Crystal record: Fe5Ru4Si3 (Imm2)

Fe5Ru4Si3 was modelled from Fe3Si (Fm-3m) by replacing 44.4% of the Fe by Co in an ordered pattern, then replacing Co by Ru.

Our DFT code relaxed the cell in r2SCAN, with our DFT code's soft PAW datasets, plane waves to 500 eV, Gaussian smearing of 0.1 eV. A copy was also relaxed with the hybrid HSE06 (our DFT code) and PBEsol (our DFT code).

Computing times, on virtual CPUs of a shared AMD EPYC server
Method | k-points | One run
r2SCAN (our DFT code) | 8×8×8 | 2.9 min on 4 CPUs
r2SCAN (VASP) | 8×8×8 | not given
PBEsol (our DFT code) | 8×8×8 | 3.2 min on 4 CPUs
r2SCAN (our DFT code, second run) | 8×8×8 | 2.4 min on 2 CPUs
HSE06 (our DFT code) | 8×8×8 | 4 min on 16 CPUs
HISS (our DFT code) | 8×8×8 | 4.2 min on 16 CPUs
PBEsol+DMFT (w2dynamics) | 8×8×8 | not given
One run is the wall time to compute the 12-atom cell from scratch, at fixed geometry with those k-points, plus any analysis of its bands, orbitals and charges, which differs between methods. DMFT's k-points and times are for primitive cells, which can have fewer atoms, and one run covers its bands and all the iterations of its loop.

r2SCAN tends to overstate a metal's moments. HSE06 tends to make a metal's bands too wide and its moments too large, so a GGA is often nearer to measurement. The density of states is a broadened average over interpolated bands, and can be 20% or more from the value at the Fermi level itself. Bulk Fe5Ru4Si3 was computed with parallel spins. At its relaxed geometry under PBEsol, one antiparallel start ends about 50 meV per magnetic atom higher, and no other order was tried. That test may not hold for r2SCAN, which finds much larger moments.

The crystal is orthorhombic (Imm2). Its primitive cell in fractional coordinates:
a, b, c = 4.105, 5.814, 7.107 Å; α, β, γ = 65.86°, 106.79°, 90°
Si 0.9997 0.4996 0.9995
Si 0.3333 0.1675 0.6667
Si 0.6669 0.8324 0.3339
Fe 0.0033 0.9915 0.0066
Fe 0.3333 0.6787 0.6667
Fe 0.6634 0.3314 0.3267
Fe 0.4999 0.7504 0.9997
Fe 0.1668 0.0834 0.3336
Ru 0.5013 0.247 0.0025
Ru 0.8333 0.9189 0.6667
Ru 0.1654 0.5829 0.3308
Ru 0.8333 0.4164 0.6667

At 0 K, the machine-learned potential SevenNet-0 finds no imaginary vibration in a supercell of 48 atoms.

Method | Formation energy (eV/atom) | Spin moment per atom (μB) | Volume per atom (Å³) | Density of states within 0.4 eV of E_F (states/eV per atom)
r2SCAN | −0.367 | 1.23 | 12.24 | 0.55
HSE06 | −0.488 | 1.35 | 12.44 | 0.18
PBEsol | −0.354 | 0.99 | 11.88 | 0.74

It has no band gap in r2SCAN, and the states at the Fermi level are mainly Ru d and Fe d. It has none in HSE06 or HISS either. Dynamical mean-field theory (PBEsol+DMFT in w2dynamics; U = 6.6 eV and J = 0.82 eV on Fe d; U = 4.7 eV and J = 0.62 eV on Ru d) describes the paramagnet at 600 K. Such results depend on U and J. The paramagnet is a bad metal, in which d electrons of Fe scatter too strongly to form quasiparticles, so it has no mass enhancement. It has unscreened d moments of up to 2.6 μB.